Relaxed structures: BaGa3Al4

In BaGa3Al4, one Ba atom in 4 was replaced by Ca or La. All runs used one cell of 32 atoms, in which the atoms and the lattice relaxed.

BaGa3Al4 (P4/mmm), relaxed in PBEsol:
{"group": "P4/mmm", "cell": {"a": 4.557, "c": 7.928}, "sites": [["Al", "4i", 0, 0.5, 0.3286], ["Ba", "1a", 0, 0, 0], ["Ga", "1b", 0, 0, 0.5], ["Ga", "2h", 0.5, 0.5, 0.161]]}

BaGa3Al4 (P4/mmm), relaxed in HSE06:
{"group": "P4/mmm", "cell": {"a": 4.599, "c": 8.002}, "sites": [["Al", "4i", 0, 0.5, 0.3299], ["Ba", "1a", 0, 0, 0], ["Ga", "1b", 0, 0, 0.5], ["Ga", "2h", 0.5, 0.5, 0.162]]}

BaGa3Al4 (P4/mmm), relaxed in HSE12:
{"group": "P4/mmm", "cell": {"a": 4.59, "c": 7.997}, "sites": [["Al", "4i", 0, 0.5, 0.3299], ["Ba", "1a", 0, 0, 0], ["Ga", "1b", 0, 0, 0.5], ["Ga", "2h", 0.5, 0.5, 0.1617]]}

Ca substituting for Ba in BaGa3Al4 (P4/mmm), 1 in 4, relaxed in r2SCAN:
{"group": "I4/mmm", "cell": {"a": 9.087, "c": 15.981}, "sites": [["Al", "16n", 0, 0.2434, 0.1654], ["Al", "16n", 0, 0.2543, 0.3365], ["Ba", "2b", 0, 0, 0.5], ["Ba", "4c", 0, 0.5, 0], ["Ca", "2a", 0, 0, 0], ["Ga", "4d", 0, 0.5, 0.25], ["Ga", "4e", 0, 0, 0.257], ["Ga", "16m", 0.2466, 0.2466, 0.0803]]}

Ca substituting for Ba in BaGa3Al4 (P4/mmm), 1 in 4, relaxed in PBEsol:
{"group": "I4/mmm", "cell": {"a": 9.05, "c": 15.833}, "sites": [["Al", "16n", 0, 0.2437, 0.1648], ["Al", "16n", 0, 0.2541, 0.3374], ["Ba", "2b", 0, 0, 0.5], ["Ba", "4c", 0, 0.5, 0], ["Ca", "2a", 0, 0, 0], ["Ga", "4d", 0, 0.5, 0.25], ["Ga", "4e", 0, 0, 0.2572], ["Ga", "16m", 0.2468, 0.2468, 0.0798]]}

Ca substituting for Ba in BaGa3Al4 (P4/mmm), 1 in 4, relaxed in HSE06:
{"group": "I4/mmm", "cell": {"a": 9.129, "c": 15.98}, "sites": [["Al", "16n", 0, 0.2438, 0.1655], ["Al", "16n", 0, 0.2542, 0.3368], ["Ba", "2b", 0, 0, 0.5], ["Ba", "4c", 0, 0.5, 0], ["Ca", "2a", 0, 0, 0], ["Ga", "4d", 0, 0.5, 0.25], ["Ga", "4e", 0, 0, 0.2569], ["Ga", "16m", 0.2467, 0.2467, 0.0802]]}

Ca substituting for Ba in BaGa3Al4 (P4/mmm), 1 in 4, relaxed in HSE12:
{"group": "I4/mmm", "cell": {"a": 9.112, "c": 15.972}, "sites": [["Al", "16n", 0, 0.2438, 0.1655], ["Al", "16n", 0, 0.2542, 0.3369], ["Ba", "2b", 0, 0, 0.5], ["Ba", "4c", 0, 0.5, 0], ["Ca", "2a", 0, 0, 0], ["Ga", "4d", 0, 0.5, 0.25], ["Ga", "4e", 0, 0, 0.2569], ["Ga", "16m", 0.2467, 0.2467, 0.0801]]}

La substituting for Ba in BaGa3Al4 (P4/mmm), 1 in 4, relaxed in r2SCAN:
{"group": "I4/mmm", "cell": {"a": 9.152, "c": 15.819}, "sites": [["Al", "16n", 0, 0.2464, 0.165], ["Al", "16n", 0, 0.2528, 0.3354], ["Ba", "2b", 0, 0, 0.5], ["Ba", "4c", 0, 0.5, 0], ["Ga", "4d", 0, 0.5, 0.25], ["Ga", "4e", 0, 0, 0.2537], ["Ga", "16m", 0.2482, 0.2482, 0.081], ["La", "2a", 0, 0, 0]]}

La substituting for Ba in BaGa3Al4 (P4/mmm), 1 in 4, relaxed in PBEsol:
{"group": "I4/mmm", "cell": {"a": 9.104, "c": 15.674}, "sites": [["Al", "16n", 0, 0.2465, 0.1644], ["Al", "16n", 0, 0.2526, 0.3363], ["Ba", "2b", 0, 0, 0.5], ["Ba", "4c", 0, 0.5, 0], ["Ga", "4d", 0, 0.5, 0.25], ["Ga", "4e", 0, 0, 0.2539], ["Ga", "16m", 0.2481, 0.2481, 0.0804], ["La", "2a", 0, 0, 0]]}

La substituting for Ba in BaGa3Al4 (P4/mmm), 1 in 4, relaxed in HSE06:
{"group": "I4/mmm", "cell": {"a": 9.186, "c": 15.808}, "sites": [["Al", "16n", 0, 0.2466, 0.1651], ["Al", "16n", 0, 0.2529, 0.3356], ["Ba", "2b", 0, 0, 0.5], ["Ba", "4c", 0, 0.5, 0], ["Ga", "4d", 0, 0.5, 0.25], ["Ga", "4e", 0, 0, 0.2538], ["Ga", "16m", 0.2482, 0.2482, 0.0809], ["La", "2a", 0, 0, 0]]}

La substituting for Ba in BaGa3Al4 (P4/mmm), 1 in 4, relaxed in HSE12:
{"group": "I4/mmm", "cell": {"a": 9.171, "c": 15.797}, "sites": [["Al", "16n", 0, 0.2468, 0.1652], ["Al", "16n", 0, 0.2529, 0.3356], ["Ba", "2b", 0, 0, 0.5], ["Ba", "4c", 0, 0.5, 0], ["Ga", "4d", 0, 0.5, 0.25], ["Ga", "4e", 0, 0, 0.2538], ["Ga", "16m", 0.2482, 0.2482, 0.0808], ["La", "2a", 0, 0, 0]]}
